Computed properties of Ca2CdCuO4 (Cmmm)

This crystal was derived from CaCuO2 (P4/mmm) by replacing 50% of the Cu by Cd in an ordered pattern.

VASP relaxed the cell in r2SCAN, with PBE PAW potentials (O, Ca_sv, Cu, Cd), a 520 eV cutoff, Gaussian smearing of 0.1 eV. That geometry also served for TM (VASP). A copy was also relaxed with PBEsol (VASP) and the machine-learned potential SevenNet-l3i5.

Computing times, on virtual CPUs of a shared AMD EPYC server
Method | k-points | One run
r2SCAN (VASP) | 8×8×10 | not given
PBEsol (VASP) | 8×8×10 | not given
TPSS (VASP) | 8×8×10 | not given
TM (VASP) | 8×8×10 | not given
SevenNet-l3i5 | n/a | under 1 s on 1 CPU
PBEsol+DMFT (w2dynamics) | 8×8×8 | 9.5 min on 8 CPUs
One run is the wall time to compute the 8-atom cell from scratch, at fixed geometry with those k-points, plus any analysis of its bands, orbitals and charges, which differs between methods. DMFT's k-points and times are for primitive cells, which can have fewer atoms, and one run covers its bands and all the iterations of its loop.

Optical values are for the mean permittivity over polarisations, from direct transitions, broadened by 0.1 eV or more, and lack excitons, local fields and phonons. They have a k-mesh of their own (12×12×14), which can leave them a few per cent off. Free electrons have Gaussian fillings of 0.2 eV here, and an assumed damping of 0.1 eV. In tests on known metals, the reflectance of orange or red light was typically 5 points off, but up to 30 in coloured ones such as copper and gold. In tests on known crystals, the index and extinction at 193 nm were typically 0.1 off, and at times 0.6. TM is Tao and Mo's meta-GGA, which comes from an expansion of the density matrix.

The crystal is orthorhombic (Cmmm). Its primitive cell in JSON:
{"lattice_angstrom": [[-4.0335, 0.0, -3.1282], [4.0335, 0.0, -3.1282], [0.0, -4.1188, 0.0]], "species": ["O", "O", "O", "O", "Ca", "Ca", "Cd", "Cu"], "fractional": [[0.7706, 0.7294, 0.5], [0.2294, 0.2706, 0.5], [0.5, 0.0, 0.0], [0.0, 0.5, 0.0], [0.0, 0.0, 0.0], [0.5, 0.5, 0.0], [0.5, 0.0, 0.5], [0.0, 0.5, 0.5]]}

Property | r2SCAN | PBEsol | SevenNet-l3i5 | TM
Formation energy (eV/atom) | −1.974 | −1.824 | −1.739 | n/a
Volume per atom (Å³) | 12.99 | 12.80 | 13.39 | n/a
Reflectance at 589 nm (%) | 24.8 | 21.0 | n/a | 23.9
Refractive index at 589 nm | 2.33 | 1.88 | n/a | 2.08
Extinction coefficient at 193 nm | 0.71 | 0.96 | n/a | 0.88
Bulk modulus (GPa) | n/a | n/a | 106 | n/a

It has no band gap in r2SCAN. Dynamical mean-field theory (PBEsol+DMFT in w2dynamics; U = 9.4 eV and J = 0.98 eV on Cu d; a static U of 8 eV on O p) describes the paramagnet at 600 K. Such results depend on U and J, and some true Mott insulators stay metals. The paramagnet is a Fermi liquid. It has a mass enhancement of 1.2 and no large unscreened d moment.

At 0 K, SevenNet-l3i5 finds it unstable, with imaginary vibration at the zone centre (down to 102i cm⁻¹).